Relaxed structures: LaYIn2O6

Hydrostatic pressure was applied to LaYIn2O6. The atoms and the lattice relaxed at each pressure.

LaYIn2O6 (P3m1), unstable to distortion according to a learned potential, relaxed in r2SCAN (VASP):
{"group": "P3m1", "cell": {"a": 3.657, "c": 11.733}, "sites": [["In", "1a", 0, 0, 0.863], ["In", "1c", "2/3", "1/3", 0.6235], ["La", "1c", "2/3", "1/3", 0.1151], ["O", "1a", 0, 0, 0.1867], ["O", "1a", 0, 0, 0.6712], ["O", "1b", "1/3", "2/3", 0.5096], ["O", "1b", "1/3", "2/3", 0.987], ["O", "1c", "2/3", "1/3", 0.3361], ["O", "1c", "2/3", "1/3", 0.8226], ["Y", "1a", 0, 0, 0.385]]}

LaYIn2O6 (P3m1), unstable to distortion according to a learned potential, relaxed in PBEsol (Quantum ESPRESSO):
{"group": "P3m1", "cell": {"a": 3.647, "c": 11.587}, "sites": [["In", "1a", 0, 0, 0.8636], ["In", "1c", "2/3", "1/3", 0.6226], ["La", "1c", "2/3", "1/3", 0.1149], ["O", "1a", 0, 0, 0.1872], ["O", "1a", 0, 0, 0.6708], ["O", "1b", "1/3", "2/3", 0.5087], ["O", "1b", "1/3", "2/3", 0.9886], ["O", "1c", "2/3", "1/3", 0.3357], ["O", "1c", "2/3", "1/3", 0.8234], ["Y", "1a", 0, 0, 0.3846]]}

LaYIn2O6 (P3m1), at 3 GPa, relaxed in r2SCAN (VASP):
{"group": "P3m1", "cell": {"a": 3.641, "c": 11.593}, "sites": [["In", "1a", 0, 0, 0.8636], ["In", "1c", "2/3", "1/3", 0.6232], ["La", "1c", "2/3", "1/3", 0.115], ["O", "1a", 0, 0, 0.187], ["O", "1a", 0, 0, 0.6704], ["O", "1b", "1/3", "2/3", 0.5095], ["O", "1b", "1/3", "2/3", 0.9864], ["O", "1c", "2/3", "1/3", 0.3361], ["O", "1c", "2/3", "1/3", 0.8228], ["Y", "1a", 0, 0, 0.386]]}

LaYIn2O6 (P3m1), at 3 GPa, relaxed in PBEsol (Quantum ESPRESSO):
{"group": "P3m1", "cell": {"a": 3.632, "c": 11.441}, "sites": [["In", "1a", 0, 0, 0.8642], ["In", "1c", "2/3", "1/3", 0.6224], ["La", "1c", "2/3", "1/3", 0.1146], ["O", "1a", 0, 0, 0.1873], ["O", "1a", 0, 0, 0.67], ["O", "1b", "1/3", "2/3", 0.5087], ["O", "1b", "1/3", "2/3", 0.9878], ["O", "1c", "2/3", "1/3", 0.3358], ["O", "1c", "2/3", "1/3", 0.8235], ["Y", "1a", 0, 0, 0.3858]]}

LaYIn2O6 (P3m1), at 6 GPa, relaxed in r2SCAN (VASP):
{"group": "P3m1", "cell": {"a": 3.628, "c": 11.464}, "sites": [["In", "1a", 0, 0, 0.8641], ["In", "1c", "2/3", "1/3", 0.6228], ["La", "1c", "2/3", "1/3", 0.1148], ["O", "1a", 0, 0, 0.1871], ["O", "1a", 0, 0, 0.6698], ["O", "1b", "1/3", "2/3", 0.5094], ["O", "1b", "1/3", "2/3", 0.9859], ["O", "1c", "2/3", "1/3", 0.3362], ["O", "1c", "2/3", "1/3", 0.823], ["Y", "1a", 0, 0, 0.3869]]}

LaYIn2O6 (P3m1), at 6 GPa, relaxed in PBEsol (Quantum ESPRESSO):
{"group": "P3m1", "cell": {"a": 3.619, "c": 11.306}, "sites": [["In", "1a", 0, 0, 0.8647], ["In", "1c", "2/3", "1/3", 0.622], ["La", "1c", "2/3", "1/3", 0.1143], ["O", "1a", 0, 0, 0.1874], ["O", "1a", 0, 0, 0.6693], ["O", "1b", "1/3", "2/3", 0.5087], ["O", "1b", "1/3", "2/3", 0.9872], ["O", "1c", "2/3", "1/3", 0.336], ["O", "1c", "2/3", "1/3", 0.8237], ["Y", "1a", 0, 0, 0.3867]]}

LaYIn2O6 (P3m1), at 9 GPa, relaxed in r2SCAN (VASP):
{"group": "P3m1", "cell": {"a": 3.616, "c": 11.339}, "sites": [["In", "1a", 0, 0, 0.8646], ["In", "1c", "2/3", "1/3", 0.6225], ["La", "1c", "2/3", "1/3", 0.1145], ["O", "1a", 0, 0, 0.1872], ["O", "1a", 0, 0, 0.6691], ["O", "1b", "1/3", "2/3", 0.5094], ["O", "1b", "1/3", "2/3", 0.9854], ["O", "1c", "2/3", "1/3", 0.3363], ["O", "1c", "2/3", "1/3", 0.8232], ["Y", "1a", 0, 0, 0.3877]]}

LaYIn2O6 (P3m1), at 9 GPa, relaxed in PBEsol (Quantum ESPRESSO):
{"group": "P3m1", "cell": {"a": 3.607, "c": 11.18}, "sites": [["In", "1a", 0, 0, 0.8651], ["In", "1c", "2/3", "1/3", 0.6216], ["La", "1c", "2/3", "1/3", 0.114], ["O", "1a", 0, 0, 0.1874], ["O", "1a", 0, 0, 0.6686], ["O", "1b", "1/3", "2/3", 0.5088], ["O", "1b", "1/3", "2/3", 0.9866], ["O", "1c", "2/3", "1/3", 0.3363], ["O", "1c", "2/3", "1/3", 0.824], ["Y", "1a", 0, 0, 0.3877]]}
